Relaxed structures: Pt5Pd3

One point defect at a time was put into Pt5Pd3: Pd vacancy; Pt vacancy (site 1 of 3). The perfect cell has 32 atoms. Its lattice was held, and the atoms relaxed.

A neutral Pd vacancy in Pt5Pd3 (R-3m), 32-atom cell, relaxed in r2SCAN:
{"group": "C2/m", "cell": {"a": 11.121, "b": 11.079, "c": 7.849, "beta": 90.3}, "sites": [["Pd", "2b", 0, 0.5, 0], ["Pd", "4f", 0.25, 0.25, 0.5], ["Pd", "8j", 0.1221, 0.1221, 0.2432], ["Pd", "8j", 0.1257, 0.3742, 0.249], ["Pt", "2c", 0, 0, 0.5], ["Pt", "2d", 0, 0.5, 0.5], ["Pt", "4e", 0.25, 0.25, 0], ["Pt", "4g", 0, 0.2451, 0], ["Pt", "4h", 0, 0.2476, 0.5], ["Pt", "4i", 0.2458, 0, 0.9999], ["Pt", "4i", 0.2474, 0, 0.5002], ["Pt", "8j", 0.1223, 0.1221, 0.7567], ["Pt", "8j", 0.1259, 0.374, 0.7513]]}

A neutral Pd vacancy in Pt5Pd3 (R-3m), 32-atom cell, relaxed in PBEsol:
{"group": "C2/m", "cell": {"a": 11.04, "b": 11.016, "c": 7.798, "beta": 90.18}, "sites": [["Pd", "2b", 0, 0.5, 0], ["Pd", "4f", 0.25, 0.25, 0.5], ["Pd", "8j", 0.1223, 0.1223, 0.2437], ["Pd", "8j", 0.1256, 0.3742, 0.2492], ["Pt", "2c", 0, 0, 0.5], ["Pt", "2d", 0, 0.5, 0.5], ["Pt", "4e", 0.25, 0.25, 0], ["Pt", "4g", 0, 0.2457, 0], ["Pt", "4h", 0, 0.2479, 0.5], ["Pt", "4i", 0.2462, 0, 0.9998], ["Pt", "4i", 0.2478, 0, 0.5], ["Pt", "8j", 0.1224, 0.1223, 0.7561], ["Pt", "8j", 0.1259, 0.3741, 0.7511]]}

A neutral Pt vacancy (site 1 of 3) in Pt5Pd3 (R-3m), 32-atom cell, relaxed in r2SCAN:
{"group": "R-3m", "cell": {"a": 11.079, "c": 13.645}, "sites": [["Pd", "18g", 0, 0.2513, 0.5], ["Pd", "18h", 0.0816, 0.1632, 0.1626], ["Pt", "3b", 0, 0, 0.5], ["Pt", "9d", 0, 0.5, 0.5], ["Pt", "9e", 0, 0.5, 0], ["Pt", "18f", 0, 0.2453, 0], ["Pt", "18h", 0.084, 0.168, 0.6682]]}

A neutral Pt vacancy (site 1 of 3) in Pt5Pd3 (R-3m), 32-atom cell, relaxed in PBEsol:
{"group": "R-3m", "cell": {"a": 11.016, "c": 13.536}, "sites": [["Pd", "18g", 0, 0.2512, 0.5], ["Pd", "18h", 0.0818, 0.1635, 0.163], ["Pt", "3b", 0, 0, 0.5], ["Pt", "9d", 0, 0.5, 0.5], ["Pt", "9e", 0, 0.5, 0], ["Pt", "18f", 0, 0.2457, 0], ["Pt", "18h", 0.0839, 0.1678, 0.668]]}
